Relaxed structures: Ni

Superlattices of Ni and Cu were built with (001) interfaces. Each has n planes of Ni and then n of Cu, and n was varied. Each stands free: its atoms and lattice relaxed, so the two kinds of layer share one in-plane lattice. The two pure crystals are given unstrained, in the same structure.

Ni (Fm-3m), spin-polarized, relaxed in PBE (VASP):
{"group": "Fm-3m", "cell": {"a": 3.519}, "sites": [["Ni", "4a", 0, 0, 0]]}

CuNi (P4/mmm), 1 + 1 superlattice, relaxed in PBE (VASP):
{"group": "P4/mmm", "cell": {"a": 2.51, "c": 3.606}, "sites": [["Cu", "1a", 0, 0, 0], ["Ni", "1d", 0.5, 0.5, 0.5]]}

CuNi (P4/mmm), 1 + 1 superlattice, relaxed in LDA (Quantum ESPRESSO):
{"group": "P4/mmm", "cell": {"a": 2.436, "c": 3.498}, "sites": [["Cu", "1a", 0, 0, 0], ["Ni", "1d", 0.5, 0.5, 0.5]]}

CuNi (P4/nmm), 2 + 2 superlattice, spin-polarized, relaxed in PBE (VASP):
{"group": "P4/nmm", "origin": 2, "cell": {"a": 2.521, "c": 7.167}, "sites": [["Cu", "2c", 0.25, 0.25, 0.1297], ["Ni", "2c", 0.25, 0.25, 0.6183]]}

CuNi (P4/mmm), 3 + 3 superlattice, spin-polarized, relaxed in PBE (VASP):
{"group": "P4/mmm", "cell": {"a": 2.526, "c": 10.721}, "sites": [["Cu", "1c", 0.5, 0.5, 0], ["Cu", "2g", 0, 0, 0.1728], ["Ni", "1b", 0, 0, 0.5], ["Ni", "2h", 0.5, 0.5, 0.341]]}

Cu (Fm-3m), relaxed in PBE (VASP):
{"group": "Fm-3m", "cell": {"a": 3.633}, "sites": [["Cu", "4a", 0, 0, 0]]}
